Relaxed structures: GaSe

One point defect at a time was put into a sheet of GaSe: Ga vacancy (site 1 of 3); Se vacancy (site 2 of 3). The perfect cell has 36 atoms. Its lattice was held, and the atoms relaxed.

A neutral Ga vacancy (site 1 of 3) in a sheet of GaSe, 36-atom cell, spin-polarized, relaxed in PBEsol (GPAW):
35
Lattice="1.9229 -11.1065 0 9.9475 7.4419 0 0 0 18.1851" pbc="T T F"
Se 4.743 2.728 6.42
Se 6.027 -4.644 6.45
Se 5.397 -1.004 6.45
Se 2.963 -7.113 7.214
Se 1.681 0.291 7.214
Se 2.317 -3.412 7.289
Se 9.032 -2.249 7.374
Ga 5.4 -6.741 7.607
Ga 4.101 0.76 7.607
Ga 4.727 -2.995 7.735
Se 7.9 1.628 7.889
Se 7.346 4.824 7.889
Ga 7.815 -4.292 8.117
Ga 7.199 -0.734 8.117
Ga 2.762 -9.055 8.731
Ga 2.12 -5.393 8.763
Ga 1.466 -1.612 8.763
Ga 10.398 -2.013 9.449
Ga 9.759 1.637 9.506
Ga 9.1 5.441 9.506
Ga 6.894 3.1 9.851
Ga 5.326 -6.704 10.034
Ga 4.044 0.7 10.034
Ga 4.652 -3.008 10.16
Ga 7.733 -4.294 10.526
Ga 7.121 -0.761 10.526
Se 4.215 -8.803 10.721
Se 3.553 -5.142 10.791
Se 2.9 -1.367 10.791
Se 10.143 -3.913 11.017
Se 9.52 -0.309 11.017
Se 9.027 3.469 11.025
Se 7.327 -6.548 11.414
Se 5.981 1.226 11.414
Se 6.403 -2.704 11.879

A neutral Se vacancy (site 2 of 3) in a sheet of GaSe, 36-atom cell, relaxed in PBEsol (GPAW):
35
Lattice="1.9229 -11.1065 0 9.9475 7.4419 0 0 0 18.1851" pbc="T T F"
Se 6.045 -4.673 6.429
Se 5.467 -0.914 6.49
Se 4.841 2.698 6.49
Se 3.049 -7.136 7.198
Se 2.395 -3.361 7.198
Se 1.737 0.301 7.252
Se 8.941 -2.157 7.413
Se 7.695 5.037 7.413
Ga 5.437 -6.698 7.719
Ga 4.791 -2.97 7.719
Ga 4.112 0.712 7.75
Ga 7.873 -4.357 8.038
Ga 7.256 -0.44 8.161
Ga 6.686 2.854 8.161
Ga 1.983 -5.376 8.621
Ga 2.765 -9.049 8.76
Ga 1.485 -1.655 8.76
Ga 9.443 1.635 9.088
Ga 10.395 -1.988 9.421
Ga 9.122 5.367 9.421
Ga 5.25 -6.699 10.137
Ga 4.615 -3.033 10.137
Ga 4.019 0.696 10.176
Ga 7.785 -4.372 10.463
Ga 7.145 -0.65 10.586
Ga 6.511 3.014 10.586
Se 3.416 -5.128 10.718
Se 4.165 -8.809 10.819
Se 2.884 -1.41 10.819
Se 10.168 -3.959 10.929
Se 9.542 -0.175 10.876
Se 8.928 3.373 10.876
Se 7.096 -6.365 11.747
Se 6.466 -2.726 11.747
Se 5.818 1.007 11.844
